Relaxed structures: DyPtSb

In DyPtSb, one Sb atom in 8 was replaced by S, Pb or Bi. All runs used one cell of 24 atoms, in which the atoms and the lattice relaxed.

DyPtSb (F-43m), spin-polarized, relaxed in HSE06:
{"group": "F-43m", "cell": {"a": 6.561}, "sites": [["Dy", "4a", 0, 0, 0], ["Pt", "4d", 0.25, 0.25, 0.75], ["Sb", "4b", 0, 0, 0.5]]}

Pb substituting for Sb in DyPtSb (F-43m), 1 in 8, spin-polarized, relaxed in PBEsol:
{"group": "F-43m", "cell": {"a": 13.106}, "sites": [["Dy", "4a", 0, 0, 0], ["Dy", "4b", 0, 0, 0.5], ["Dy", "24g", 0.001, 0.25, 0.25], ["Pb", "4d", 0.25, 0.25, 0.75], ["Pt", "16e", 0.1234, 0.1234, 0.6234], ["Pt", "16e", 0.1246, 0.1246, 0.1246], ["Sb", "4c", 0.25, 0.25, 0.25], ["Sb", "24f", 0, 0, 0.25]]}
